Relaxed structures: Li3LaBi2

Biaxial strain was applied to Li3LaBi2 in the (0001) plane. Positive strain is tensile. The atoms and the rest of the lattice relaxed, so that the only stress is the imposed one.

Li3LaBi2 (P-3m1), -2% biaxial strain in the (0001) plane, relaxed in PBEsol (VASP):
{"group": "P-3m1", "cell": {"a": 4.593, "c": 7.539}, "sites": [["Bi", "2d", "1/3", "2/3", 0.2572], ["La", "1a", 0, 0, 0], ["Li", "1b", 0, 0, 0.5], ["Li", "2d", "1/3", "2/3", 0.6419]]}

Li3LaBi2 (P-3m1), -1% biaxial strain in the (0001) plane, relaxed in PBEsol (VASP):
{"group": "P-3m1", "cell": {"a": 4.64, "c": 7.497}, "sites": [["Bi", "2d", "1/3", "2/3", 0.256], ["La", "1a", 0, 0, 0], ["Li", "1b", 0, 0, 0.5], ["Li", "2d", "1/3", "2/3", 0.6436]]}

Li3LaBi2 (P-3m1), +1% biaxial strain in the (0001) plane, relaxed in PBEsol (VASP):
{"group": "P-3m1", "cell": {"a": 4.734, "c": 7.416}, "sites": [["Bi", "2d", "1/3", "2/3", 0.2534], ["La", "1a", 0, 0, 0], ["Li", "1b", 0, 0, 0.5], ["Li", "2d", "1/3", "2/3", 0.6468]]}

Li3LaBi2 (P-3m1), +2% biaxial strain in the (0001) plane, relaxed in PBEsol (VASP):
{"group": "P-3m1", "cell": {"a": 4.78, "c": 7.376}, "sites": [["Bi", "2d", "1/3", "2/3", 0.2521], ["La", "1a", 0, 0, 0], ["Li", "1b", 0, 0, 0.5], ["Li", "2d", "1/3", "2/3", 0.6485]]}

Li3LaBi2 (P-3m1), +2% biaxial strain in the (0001) plane, other dimensions held, relaxed in PBEsol (VASP):
{"group": "P-3m1", "cell": {"a": 4.78, "c": 7.456}, "sites": [["Bi", "2d", "1/3", "2/3", 0.2521], ["La", "1a", 0, 0, 0], ["Li", "1b", 0, 0, 0.5], ["Li", "2d", "1/3", "2/3", 0.6472]]}
